Relaxed structures from a DFT study of Sn on Hf's site in HfO2 (P21/c)

They can include metastable forms and reference structures, such as a clean host or a free molecule. Learned potentials proposed many of the starting structures, and made any amorphous part.

A periodic cell (Hf23O48Sn, charge +2), relaxed in r2SCAN:
72
Lattice="5.9776 -5.1817 -5.2301 5.9776 5.1817 -5.2301 3.3847 0 10.4407" pbc="T T T"
O 8.454 0.855 -7.013
Hf 10.147 -0.203 -6.727
Hf 7.319 2.38 -6.307
O 9.029 -1.775 -5.913
O 10.854 1.27 -5.357
O 6.24 -1.193 -5.163
O 11.382 -1.22 -5.087
O 6.16 4.018 -5.057
O 7.051 -3.644 -4.665
O 8.061 1.727 -4.411
Hf 9.801 2.789 -4.159
Hf 9.973 -2.279 -4.104
Hf 6.893 0.207 -3.723
Hf 12.041 0.269 -3.706
O 8.593 -0.971 -3.412
O 5.264 -3.947 -2.736
O 5.323 1.28 -2.735
O 10.463 1.331 -2.74
O 5.791 -1.362 -2.514
O 10.968 -1.304 -2.509
O 5.731 3.739 -2.42
O 7.685 -4.258 -1.864
O 2.522 0.92 -1.807
O 7.654 0.852 -1.832
O 12.821 0.922 -1.826
Hf 4.213 -0.207 -1.521
Hf 9.362 -0.217 -1.535
Hf 6.445 -2.795 -1.112
Hf 6.487 2.295 -1.07
O 3.047 -1.719 -0.799
O 8.159 -1.701 -0.82
O 8.152 3.48 -0.829
O 4.85 1.277 -0.095
O 10.012 1.271 -0.137
O 5.373 -1.252 0.098
O 10.484 -1.245 0.079
O 7.21 -3.463 0.752
O 7.198 1.699 0.798
O 12.352 1.706 0.789
Hf 8.895 -2.35 1.037
Hf 8.918 2.793 1.067
Hf 6.013 0.192 1.529
Hf 11.134 0.239 1.486
O 7.709 -0.888 1.82
O 2.699 -0.84 1.795
Sn 0.859 -0.084 1.8
O 7.741 4.291 1.815
O 12.792 -0.933 1.864
O 9.575 -3.821 2.431
O 4.435 1.368 2.483
O 9.567 1.35 2.472
O 10.03 -1.27 2.647
O 4.945 -1.326 2.735
O 10.052 3.852 2.737
O 6.742 0.882 3.408
Hf 3.424 -0.219 3.728
Hf 8.458 -0.175 3.69
Hf 8.467 4.908 3.653
Hf 10.729 -2.68 3.908
Hf 5.618 -2.795 4.142
Hf 5.58 2.376 4.135
O 7.3 3.457 4.423
O 7.299 -1.675 4.456
O 9.144 -3.721 4.974
O 4.021 1.254 5.087
O 9.122 1.312 5.095
O 4.506 -1.263 5.345
O 6.309 1.707 6.016
Hf 8.049 -2.322 6.334
Hf 7.998 2.761 6.312
Hf 5.139 0.208 6.742
O 6.853 -0.872 7.052

A periodic cell (Hf23O48Sn, charge +2), relaxed in HSE06:
72
Lattice="5.9776 -5.1817 -5.2301 5.9776 5.1817 -5.2301 3.3847 0 10.4407" pbc="T T T"
O 8.468 0.842 -7.042
Hf 10.138 -0.256 -6.715
Hf 7.297 2.355 -6.34
O 8.952 -1.833 -5.901
O 10.82 1.279 -5.366
O 6.255 -1.29 -5.135
O 11.307 -1.25 -5.117
O 6.166 3.878 -5.142
O 8.025 1.726 -4.451
Hf 9.724 2.798 -4.164
Hf 9.845 -2.339 -4.056
Hf 6.875 0.215 -3.717
Hf 12.002 0.235 -3.741
O 7.936 -3.454 -3.482
O 8.621 -0.829 -3.432
O 10.452 1.346 -2.756
O 5.363 -3.938 -2.707
O 5.288 1.325 -2.719
O 5.755 -1.321 -2.529
O 10.914 -1.322 -2.513
O 5.784 3.842 -2.499
O 7.911 -3.917 -2.095
O 7.639 0.935 -1.863
O 12.798 0.947 -1.91
O 2.455 0.88 -1.759
Hf 14.437 -0.23 -1.577
Hf 4.177 -0.19 -1.529
Hf 9.33 -0.179 -1.545
Hf 6.369 -2.724 -1.105
Hf 6.444 2.364 -1.093
O 3.024 -1.722 -0.809
O 8.083 -1.607 -0.79
O 8.102 3.588 -0.8
O 4.846 1.27 -0.097
O 10.016 1.278 -0.145
O 5.341 -1.264 0.09
O 10.45 -1.262 0.077
O 7.262 -3.608 0.573
O 12.376 1.641 0.746
O 7.217 1.685 0.743
Hf 8.877 -2.377 1
Hf 8.901 2.811 1.059
Sn 0.766 0.029 1.488
Hf 6.031 0.212 1.496
Hf 11.13 0.209 1.483
O 7.669 -0.962 1.831
O 2.558 -0.845 1.815
O 7.692 4.256 1.832
O 12.793 -0.961 1.879
O 9.53 -3.843 2.437
O 4.511 1.335 2.491
O 9.564 1.321 2.455
O 4.897 -1.327 2.707
O 10.013 -1.324 2.654
O 10.021 3.843 2.701
O 6.783 0.89 3.377
Hf 3.439 -0.237 3.679
Hf 8.453 -0.21 3.674
Hf 10.612 -2.734 3.976
Hf 5.605 -2.813 4.119
Hf 5.587 2.373 4.126
O 7.315 -1.717 4.449
O 7.261 3.499 4.445
O 9.314 -3.939 5.112
O 4.019 1.242 5.074
O 9.11 1.236 5.091
O 4.505 -1.271 5.316
O 6.304 1.682 6.008
Hf 8.056 -2.373 6.305
Hf 7.989 2.753 6.3
Hf 5.128 0.19 6.738
O 6.837 -0.898 7.038

A periodic cell (Hf23O48Sn), relaxed in HSE06:
72
Lattice="5.9776 -5.1817 -5.2301 5.9776 5.1817 -5.2301 3.3847 0 10.4407" pbc="T T T"
O 8.478 0.876 -7.035
Hf 10.19 -0.221 -6.757
Hf 7.291 -2.815 -6.319
Hf 7.305 2.383 -6.314
O 9.017 -1.732 -6.031
O 10.845 1.258 -5.36
O 11.322 -1.262 -5.12
O 6.216 -1.243 -5.116
O 6.226 3.973 -5.091
O 8.016 -3.472 -4.428
O 8.04 1.728 -4.424
Hf 9.764 2.805 -4.151
Hf 9.745 -2.389 -4.144
Hf 6.868 0.218 -3.704
Hf 11.98 0.211 -3.717
O 8.586 -0.868 -3.426
O 5.322 -3.877 -2.755
O 5.3 1.337 -2.731
O 10.412 1.334 -2.743
O 5.785 -1.344 -2.504
O 10.898 -1.335 -2.511
O 5.8 3.848 -2.506
O 7.624 -4.314 -1.807
O 2.5 0.87 -1.814
O 7.609 0.867 -1.813
O 12.717 0.866 -1.826
Hf 4.218 -0.215 -1.533
Hf 9.332 -0.213 -1.538
Hf 14.443 -0.199 -1.541
Hf 6.443 -2.807 -1.097
Hf 6.441 2.374 -1.086
O 3.045 -1.72 -0.807
O 8.161 -1.722 -0.814
O 8.162 3.457 -0.811
O 4.87 1.253 -0.118
O 9.982 1.258 -0.127
O 5.357 -1.258 0.108
O 10.471 -1.254 0.102
O 7.174 -3.453 0.798
O 7.178 1.724 0.802
O 12.291 1.723 0.791
Hf 8.898 -2.372 1.075
Hf 8.898 2.809 1.081
Hf 6.005 0.214 1.52
Hf 11.119 0.217 1.513
Sn 0.916 0.186 1.562
O 2.631 -0.864 1.808
O 7.726 -0.866 1.799
O 12.832 -0.875 1.801
O 7.724 4.319 1.794
O 9.553 -3.847 2.474
O 4.442 1.336 2.495
O 9.554 1.336 2.486
O 4.921 -1.335 2.725
O 10.032 -1.333 2.714
O 10.032 3.85 2.721
O 6.748 0.87 3.411
Hf 3.369 -0.217 3.71
Hf 8.467 -0.21 3.69
Hf 5.576 -2.807 4.132
Hf 5.58 2.381 4.129
O 7.292 -1.72 4.408
O 7.309 3.458 4.409
O 9.098 -3.904 5.069
O 4.011 1.259 5.103
O 9.12 1.274 5.097
O 4.492 -1.256 5.338
O 6.319 1.727 6.02
Hf 8.044 -2.382 6.292
Hf 8.034 2.814 6.301
Hf 5.149 0.216 6.743
O 6.865 -0.872 7.019

A periodic cell (Hf23O48Sn, charge -1, net moment 1 μB), relaxed in HSE06:
72
Lattice="5.9776 -5.1817 -5.2301 5.9776 5.1817 -5.2301 3.3847 0 10.4407" pbc="T T T"
O 8.451 0.846 -7.028
Hf 10.201 -0.211 -6.77
Hf 7.3 -2.81 -6.317
Hf 7.291 2.383 -6.32
O 9.023 -1.709 -6.046
O 10.85 1.24 -5.321
O 6.169 3.86 -5.205
O 11.339 -1.258 -5.108
O 6.222 -1.246 -5.118
O 8.045 -3.39 -4.446
O 8.032 1.742 -4.419
Hf 9.757 -2.368 -4.156
Hf 9.778 2.789 -4.151
Hf 6.867 0.215 -3.711
Hf 11.981 0.213 -3.704
O 8.605 -0.843 -3.429
O 5.226 -3.793 -2.656
O 5.298 1.305 -2.744
O 10.408 1.337 -2.727
O 5.816 -1.324 -2.507
O 10.895 -1.327 -2.503
O 5.723 3.774 -2.467
O 2.504 0.863 -1.813
O 7.612 0.87 -1.811
O 12.713 0.862 -1.821
O 7.645 -4.303 -1.743
Hf 4.222 -0.226 -1.539
Hf 9.327 -0.212 -1.532
Hf 14.452 -0.209 -1.541
Hf 6.432 -2.815 -1.093
Hf 6.429 2.362 -1.089
O 3.046 -1.73 -0.81
O 8.157 -1.717 -0.812
O 8.157 3.452 -0.814
O 4.87 1.249 -0.122
O 9.979 1.259 -0.122
O 5.357 -1.262 0.103
O 10.462 -1.253 0.106
O 7.165 -3.439 0.822
O 7.175 1.723 0.811
O 12.284 1.731 0.8
Hf 8.898 -2.375 1.075
Hf 8.896 2.807 1.073
Hf 6.001 0.208 1.525
Hf 11.119 0.218 1.517
Sn 0.975 0.18 1.554
O 2.728 -0.876 1.835
O 7.73 -0.86 1.794
O 12.831 -0.86 1.777
O 7.728 4.318 1.793
O 9.567 -3.856 2.452
O 4.444 1.34 2.492
O 9.54 1.341 2.485
O 4.982 -1.34 2.734
O 10.026 -1.336 2.712
O 10.049 3.849 2.684
O 6.75 0.877 3.409
Hf 3.378 -0.223 3.714
Hf 8.463 -0.218 3.694
Hf 5.587 -2.809 4.136
Hf 5.572 2.383 4.127
O 7.278 -1.699 4.419
O 7.252 3.483 4.406
O 9.044 -3.845 4.992
O 9.114 1.241 5.096
O 4.018 1.261 5.105
O 4.49 -1.254 5.327
O 6.324 1.721 6.015
Hf 8.06 -2.401 6.301
Hf 8.036 2.815 6.293
Hf 5.156 0.211 6.739
O 6.873 -0.88 7.021

A periodic cell (Hf23O48Sn, charge -2), relaxed in HSE06:
72
Lattice="5.9776 -5.1817 -5.2301 5.9776 5.1817 -5.2301 3.3847 0 10.4407" pbc="T T T"
O 8.421 0.81 -7.018
Hf 10.205 -0.212 -6.772
Hf 7.306 -2.813 -6.307
Hf 7.281 2.371 -6.329
O 9.018 -1.689 -6.051
O 10.853 1.215 -5.283
O 6.092 3.754 -5.312
O 6.225 -1.259 -5.114
O 11.351 -1.264 -5.09
O 8.071 -3.326 -4.462
O 8.02 1.754 -4.409
Hf 9.762 -2.356 -4.161
Hf 9.787 2.773 -4.145
Hf 6.862 0.203 -3.715
Hf 11.973 0.207 -3.689
O 8.617 -0.826 -3.426
O 5.291 1.258 -2.753
O 10.398 1.337 -2.708
O 5.12 -3.722 -2.565
O 5.841 -1.324 -2.506
O 10.886 -1.324 -2.489
O 5.616 3.676 -2.415
O 2.507 0.852 -1.811
O 7.608 0.865 -1.806
O 12.701 0.852 -1.811
O 7.667 -4.294 -1.656
Hf 4.225 -0.244 -1.543
Hf 9.319 -0.218 -1.522
Hf 14.45 -0.222 -1.544
Hf 6.422 -2.831 -1.081
Hf 6.416 2.34 -1.079
O 3.039 -1.742 -0.807
O 8.149 -1.714 -0.801
O 8.147 3.437 -0.816
O 4.864 1.233 -0.118
O 9.972 1.255 -0.114
O 5.356 -1.271 0.101
O 10.449 -1.256 0.116
O 7.169 1.715 0.825
O 12.273 1.733 0.813
O 7.148 -3.425 0.861
Hf 8.893 -2.383 1.081
Hf 8.892 2.798 1.071
Sn 1.003 0.157 1.527
Hf 5.992 0.194 1.54
Hf 11.115 0.213 1.524
O 7.736 -0.855 1.794
O 12.824 -0.851 1.761
O 7.725 4.311 1.794
O 2.84 -0.879 1.861
O 9.575 -3.871 2.437
O 4.449 1.345 2.497
O 9.524 1.339 2.486
O 5.055 -1.351 2.749
O 10.018 -1.348 2.714
O 10.062 3.842 2.654
O 6.753 0.879 3.416
Hf 3.371 -0.225 3.721
Hf 8.459 -0.232 3.701
Hf 5.591 -2.812 4.144
Hf 5.562 2.378 4.132
O 7.267 -1.69 4.434
O 7.185 3.511 4.415
O 8.997 -3.808 4.927
O 9.11 1.201 5.102
O 4.026 1.259 5.118
O 4.481 -1.26 5.321
O 6.326 1.709 6.018
Hf 8.07 -2.423 6.314
Hf 8.025 2.805 6.293
Hf 5.156 0.199 6.738
O 6.877 -0.894 7.024

A periodic cell (Hf23O48Sn, charge +1, net moment 1 μB), relaxed in HSE06:
72
Lattice="5.9776 -5.1817 -5.2301 5.9776 5.1817 -5.2301 3.3847 0 10.4407" pbc="T T T"
O 8.469 0.875 -7.043
Hf 10.162 -0.218 -6.752
Hf 7.301 2.376 -6.313
O 9.014 -1.73 -6.002
O 10.848 1.265 -5.368
O 6.237 -1.27 -5.117
O 11.355 -1.241 -5.122
O 6.203 3.948 -5.086
O 8.09 -3.545 -4.449
O 8.045 1.704 -4.425
Hf 9.758 2.799 -4.161
Hf 9.877 -2.33 -4.137
Hf 6.863 0.208 -3.707
Hf 12.007 0.242 -3.714
O 8.557 -0.962 -3.421
O 5.311 -3.888 -2.763
O 10.414 1.33 -2.751
O 5.301 1.32 -2.725
O 5.774 -1.35 -2.509
O 10.921 -1.317 -2.516
O 5.777 3.826 -2.492
O 7.632 -4.273 -1.876
O 7.624 0.862 -1.833
O 12.734 0.89 -1.828
O 2.486 0.879 -1.735
Hf 4.217 -0.221 -1.52
Hf 9.339 -0.216 -1.538
Hf 14.443 -0.199 -1.533
Hf 6.437 -2.794 -1.102
Hf 6.464 2.357 -1.096
O 3.041 -1.731 -0.81
O 8.153 -1.706 -0.813
O 8.159 3.476 -0.824
O 4.864 1.266 -0.112
O 9.98 1.263 -0.135
O 5.353 -1.252 0.104
O 10.47 -1.247 0.089
O 7.189 -3.456 0.771
O 7.177 1.724 0.793
O 12.292 1.725 0.783
Hf 8.896 -2.363 1.055
Hf 8.894 2.814 1.079
Hf 6.007 0.21 1.521
Hf 11.115 0.227 1.502
Sn 0.844 0.1 1.596
O 7.718 -0.87 1.803
O 12.822 -0.88 1.807
O 2.619 -0.847 1.78
O 7.732 4.323 1.803
O 9.556 -3.831 2.473
O 9.549 1.344 2.484
O 4.454 1.355 2.494
O 4.905 -1.327 2.721
O 10.026 -1.316 2.694
O 10.031 3.856 2.732
O 6.745 0.873 3.413
Hf 3.369 -0.202 3.696
Hf 8.454 -0.2 3.686
Hf 5.57 -2.799 4.127
Hf 10.642 -2.762 4.062
Hf 5.578 2.38 4.139
O 7.293 -1.712 4.417
O 7.304 3.458 4.419
O 9.147 -3.899 5.086
O 4.003 1.257 5.098
O 9.115 1.258 5.105
O 4.488 -1.248 5.34
O 6.296 1.72 6.042
Hf 8.027 -2.377 6.293
Hf 8.007 2.79 6.311
Hf 5.129 0.2 6.753
O 6.852 -0.861 7.036

A periodic cell (Hf23O48Sn, charge +2), relaxed in DD-RSH-CAM:
72
Lattice="5.9776 -5.1817 -5.2301 5.9776 5.1817 -5.2301 3.3847 0 10.4407" pbc="T T T"
O 8.482 0.858 -7.06
Hf 10.138 -0.252 -6.716
Hf 7.302 2.357 -6.34
O 8.945 -1.823 -5.887
O 10.83 1.284 -5.37
O 6.241 -1.29 -5.133
O 11.295 -1.248 -5.112
O 6.156 3.878 -5.132
O 8.039 1.706 -4.47
Hf 9.721 2.796 -4.164
Hf 9.841 -2.338 -4.052
Hf 6.878 0.213 -3.719
Hf 12.006 0.235 -3.741
O 7.946 -3.486 -3.484
O 8.608 -0.845 -3.411
O 10.461 1.343 -2.759
O 5.375 -3.943 -2.712
O 5.299 1.323 -2.726
O 5.745 -1.324 -2.528
O 10.902 -1.321 -2.51
O 5.774 3.845 -2.494
O 7.913 -3.914 -2.103
O 7.643 0.942 -1.876
O 12.804 0.956 -1.92
O 2.467 0.896 -1.781
Hf 14.433 -0.228 -1.575
Hf 4.176 -0.188 -1.532
Hf 9.326 -0.177 -1.544
Hf 6.374 -2.719 -1.105
Hf 6.449 2.367 -1.094
O 3.013 -1.704 -0.79
O 8.079 -1.601 -0.778
O 8.101 3.59 -0.786
O 4.859 1.272 -0.102
O 10.027 1.279 -0.148
O 5.333 -1.265 0.09
O 10.441 -1.265 0.082
O 7.262 -3.607 0.57
O 12.384 1.631 0.73
O 7.223 1.677 0.73
Hf 8.874 -2.378 1.002
Hf 8.898 2.809 1.06
Sn 0.761 0.023 1.492
Hf 6.035 0.212 1.494
Hf 11.135 0.207 1.482
O 7.667 -0.965 1.84
O 2.537 -0.866 1.836
O 7.687 4.25 1.844
O 12.785 -0.973 1.893
O 9.542 -3.842 2.435
O 4.52 1.333 2.485
O 9.577 1.322 2.451
O 4.885 -1.324 2.708
O 10.004 -1.32 2.66
O 10.011 3.848 2.708
O 6.791 0.903 3.36
Hf 3.432 -0.236 3.679
Hf 8.448 -0.206 3.672
Hf 10.615 -2.73 3.974
Hf 5.608 -2.812 4.118
Hf 5.588 2.375 4.124
O 7.305 -1.703 4.461
O 7.255 3.509 4.457
O 9.331 -3.941 5.111
O 4.027 1.245 5.068
O 9.121 1.24 5.085
O 4.493 -1.272 5.319
O 6.313 1.668 5.99
Hf 8.053 -2.373 6.302
Hf 7.985 2.75 6.299
Hf 5.131 0.188 6.736
O 6.829 -0.91 7.051

A periodic cell (Hf23O48Sn), relaxed in DD-RSH-CAM:
72
Lattice="5.9776 -5.1817 -5.2301 5.9776 5.1817 -5.2301 3.3847 0 10.4407" pbc="T T T"
O 8.485 0.885 -7.047
Hf 10.187 -0.218 -6.758
Hf 7.295 -2.814 -6.317
Hf 7.309 2.386 -6.314
O 9.011 -1.722 -6.019
O 10.854 1.259 -5.363
O 11.312 -1.263 -5.116
O 6.207 -1.245 -5.112
O 6.221 3.976 -5.083
O 8.021 -3.487 -4.438
O 8.046 1.718 -4.437
Hf 9.758 2.804 -4.151
Hf 9.74 -2.392 -4.145
Hf 6.872 0.215 -3.704
Hf 11.984 0.209 -3.716
O 8.58 -0.879 -3.414
O 5.334 -3.881 -2.761
O 5.31 1.335 -2.734
O 10.421 1.332 -2.747
O 5.775 -1.343 -2.501
O 10.887 -1.333 -2.507
O 5.793 3.852 -2.502
O 7.627 -4.306 -1.823
O 2.507 0.879 -1.826
O 7.615 0.877 -1.825
O 12.723 0.876 -1.837
Hf 4.214 -0.213 -1.534
Hf 9.328 -0.211 -1.538
Hf 14.44 -0.196 -1.54
Hf 6.446 -2.805 -1.097
Hf 6.445 2.377 -1.086
O 3.04 -1.711 -0.795
O 8.154 -1.713 -0.803
O 8.155 3.466 -0.799
O 4.879 1.254 -0.121
O 9.992 1.259 -0.131
O 5.346 -1.26 0.112
O 10.461 -1.255 0.106
O 7.18 -3.464 0.785
O 7.184 1.714 0.79
O 12.297 1.713 0.778
Hf 8.894 -2.376 1.074
Hf 8.893 2.806 1.081
Hf 6.009 0.211 1.52
Hf 11.123 0.215 1.514
Sn 0.918 0.185 1.564
O 2.618 -0.872 1.817
O 7.72 -0.876 1.812
O 12.826 -0.885 1.813
O 7.719 4.309 1.808
O 9.564 -3.849 2.471
O 4.452 1.334 2.492
O 9.564 1.335 2.483
O 4.91 -1.333 2.728
O 10.023 -1.333 2.718
O 10.023 3.852 2.725
O 6.754 0.88 3.398
Hf 3.362 -0.214 3.707
Hf 8.463 -0.207 3.69
Hf 5.58 -2.804 4.132
Hf 5.584 2.384 4.129
O 7.286 -1.71 4.421
O 7.304 3.469 4.423
O 9.108 -3.902 5.067
O 4.021 1.26 5.098
O 9.13 1.277 5.094
O 4.481 -1.256 5.34
O 6.327 1.718 6.008
Hf 8.04 -2.386 6.291
Hf 8.033 2.813 6.301
Hf 5.154 0.214 6.743
O 6.859 -0.882 7.031

A periodic cell (Hf23O48Sn, charge -1, net moment 1 μB), relaxed in DD-RSH-CAM:
72
Lattice="5.9776 -5.1817 -5.2301 5.9776 5.1817 -5.2301 3.3847 0 10.4407" pbc="T T T"
O 8.459 0.856 -7.042
Hf 10.199 -0.209 -6.77
Hf 7.301 -2.806 -6.321
Hf 7.293 2.384 -6.322
O 9.015 -1.699 -6.028
O 10.861 1.241 -5.323
O 6.161 3.853 -5.207
O 11.332 -1.26 -5.104
O 6.213 -1.249 -5.113
O 8.053 -3.41 -4.456
O 8.04 1.731 -4.432
Hf 9.758 -2.365 -4.156
Hf 9.776 2.784 -4.153
Hf 6.868 0.212 -3.711
Hf 11.984 0.211 -3.704
O 8.595 -0.857 -3.414
O 5.237 -3.792 -2.655
O 5.308 1.303 -2.746
O 10.417 1.335 -2.731
O 5.806 -1.321 -2.502
O 10.885 -1.325 -2.496
O 5.714 3.773 -2.46
O 7.65 -4.293 -1.771
O 2.511 0.874 -1.826
O 7.618 0.882 -1.825
O 12.72 0.876 -1.836
Hf 4.219 -0.225 -1.541
Hf 9.324 -0.21 -1.532
Hf 14.451 -0.206 -1.543
Hf 6.431 -2.812 -1.091
Hf 6.43 2.364 -1.087
O 3.038 -1.72 -0.795
O 8.15 -1.708 -0.8
O 8.149 3.464 -0.802
O 4.877 1.249 -0.124
O 9.989 1.261 -0.126
O 5.347 -1.263 0.109
O 10.452 -1.254 0.111
O 7.176 -3.455 0.803
O 7.184 1.711 0.796
O 12.292 1.718 0.785
Hf 8.895 -2.377 1.075
Hf 8.893 2.806 1.073
Hf 6.006 0.209 1.526
Hf 11.121 0.217 1.519
Sn 0.994 0.185 1.562
O 2.711 -0.887 1.849
O 7.722 -0.874 1.809
O 12.823 -0.872 1.793
O 7.719 4.305 1.807
O 9.578 -3.858 2.444
O 4.452 1.338 2.487
O 9.549 1.339 2.48
O 4.967 -1.335 2.736
O 10.015 -1.333 2.715
O 10.04 3.852 2.687
O 6.758 0.889 3.394
Hf 3.378 -0.22 3.718
Hf 8.461 -0.216 3.695
Hf 5.589 -2.806 4.136
Hf 5.578 2.384 4.13
O 7.268 -1.685 4.433
O 7.244 3.498 4.423
O 9.048 -3.833 4.978
O 9.125 1.241 5.092
O 4.029 1.264 5.101
O 4.479 -1.257 5.331
O 6.332 1.71 6.002
Hf 8.058 -2.405 6.301
Hf 8.035 2.815 6.293
Hf 5.16 0.209 6.737
O 6.865 -0.892 7.036

A periodic cell (Hf23O48Sn, charge -2), relaxed in DD-RSH-CAM:
72
Lattice="5.9776 -5.1817 -5.2301 5.9776 5.1817 -5.2301 3.3847 0 10.4407" pbc="T T T"
O 8.426 0.819 -7.032
Hf 10.201 -0.21 -6.776
Hf 7.307 -2.806 -6.311
Hf 7.28 2.37 -6.329
O 9.013 -1.676 -6.032
O 10.863 1.214 -5.283
O 6.218 -1.265 -5.107
O 11.346 -1.266 -5.084
O 8.081 -3.338 -4.469
O 8.025 1.745 -4.42
Hf 9.766 -2.349 -4.16
Hf 9.784 2.766 -4.149
Hf 6.862 0.2 -3.713
Hf 11.976 0.207 -3.687
O 8.608 -0.838 -3.41
O 5.299 1.252 -2.756
O 10.406 1.335 -2.711
O 5.125 -3.714 -2.556
O 5.832 -1.319 -2.502
O 10.877 -1.32 -2.483
O 5.6 3.664 -2.404
O 2.515 0.865 -1.821
O 7.614 0.876 -1.818
O 12.709 0.867 -1.828
O 7.677 -4.282 -1.687
Hf 4.223 -0.245 -1.544
Hf 9.315 -0.213 -1.522
Hf 14.446 -0.222 -1.547
Hf 6.421 -2.828 -1.08
Hf 6.413 2.339 -1.077
O 3.028 -1.73 -0.79
O 8.143 -1.706 -0.791
O 8.138 3.449 -0.805
O 4.87 1.234 -0.119
O 9.982 1.258 -0.118
O 5.344 -1.273 0.107
O 10.437 -1.258 0.12
O 7.16 -3.44 0.841
O 7.178 1.702 0.811
O 12.282 1.719 0.798
Hf 8.89 -2.385 1.081
Hf 8.888 2.797 1.068
Sn 1.045 0.165 1.528
Hf 5.998 0.194 1.542
Hf 11.116 0.21 1.523
O 7.728 -0.869 1.809
O 12.814 -0.863 1.775
O 7.716 4.298 1.807
O 2.834 -0.886 1.875
O 9.585 -3.874 2.429
O 4.457 1.343 2.494
O 9.533 1.337 2.481
O 10.007 -1.345 2.718
O 10.053 3.844 2.653
O 5.044 -1.345 2.754
O 6.762 0.892 3.401
Hf 3.374 -0.225 3.73
Hf 8.456 -0.232 3.704
Hf 5.595 -2.809 4.143
Hf 5.567 2.38 4.133
O 7.171 3.529 4.431
O 7.256 -1.674 4.451
O 9.003 -3.794 4.911
O 9.12 1.195 5.098
O 4.037 1.263 5.113
O 9.46 3.734 5.112
O 4.472 -1.262 5.326
O 6.335 1.696 6.005
Hf 8.067 -2.427 6.314
Hf 8.023 2.805 6.291
Hf 5.16 0.197 6.739
O 6.868 -0.908 7.042

A periodic cell (Hf23O48Sn, charge +1, net moment 1 μB), relaxed in DD-RSH-CAM:
72
Lattice="5.9776 -5.1817 -5.2301 5.9776 5.1817 -5.2301 3.3847 0 10.4407" pbc="T T T"
O 8.473 0.885 -7.057
Hf 10.155 -0.213 -6.75
Hf 7.303 2.378 -6.314
O 9.011 -1.72 -5.983
O 10.855 1.268 -5.37
O 6.234 -1.275 -5.119
O 11.349 -1.237 -5.116
O 6.194 3.947 -5.071
O 8.098 -3.561 -4.442
O 8.054 1.693 -4.442
Hf 9.753 2.802 -4.161
Hf 9.887 -2.319 -4.131
Hf 6.872 0.199 -3.71
Hf 12.017 0.248 -3.712
O 8.56 -0.968 -3.404
O 5.315 -3.9 -2.77
O 10.428 1.333 -2.754
O 5.315 1.314 -2.732
O 5.763 -1.352 -2.509
O 10.919 -1.31 -2.515
O 5.764 3.825 -2.484
O 7.627 -4.272 -1.888
O 2.489 0.887 -1.756
O 7.633 0.873 -1.848
O 12.745 0.908 -1.841
Hf 4.208 -0.215 -1.525
Hf 9.338 -0.212 -1.538
Hf 14.442 -0.195 -1.527
Hf 6.438 -2.795 -1.107
Hf 6.465 2.353 -1.094
O 3.033 -1.723 -0.798
O 8.144 -1.695 -0.8
O 8.148 3.484 -0.809
O 4.867 1.273 -0.113
O 9.99 1.266 -0.138
O 5.341 -1.251 0.104
O 10.461 -1.25 0.09
O 7.198 -3.463 0.755
O 7.183 1.715 0.78
O 12.302 1.712 0.767
Hf 8.892 -2.362 1.053
Hf 8.891 2.814 1.081
Hf 6.006 0.209 1.52
Hf 11.119 0.226 1.499
Sn 0.83 0.081 1.613
O 2.598 -0.861 1.796
O 7.708 -0.879 1.815
O 12.813 -0.897 1.825
O 7.727 4.316 1.82
O 9.565 -3.83 2.467
O 9.559 1.341 2.478
O 4.462 1.359 2.49
O 4.889 -1.321 2.724
O 10.02 -1.317 2.697
O 10.02 3.861 2.74
O 6.753 0.884 3.397
Hf 3.36 -0.196 3.696
Hf 8.451 -0.197 3.683
Hf 5.573 -2.792 4.129
Hf 10.649 -2.764 4.055
Hf 5.583 2.381 4.137
O 7.289 -1.7 4.429
O 7.298 3.469 4.434
O 9.169 -3.898 5.083
O 4.012 1.263 5.093
O 9.125 1.258 5.1
O 4.476 -1.251 5.345
O 6.303 1.708 6.023
Hf 8.031 -2.384 6.288
Hf 8.003 2.782 6.309
Hf 5.135 0.197 6.752
O 6.847 -0.876 7.045
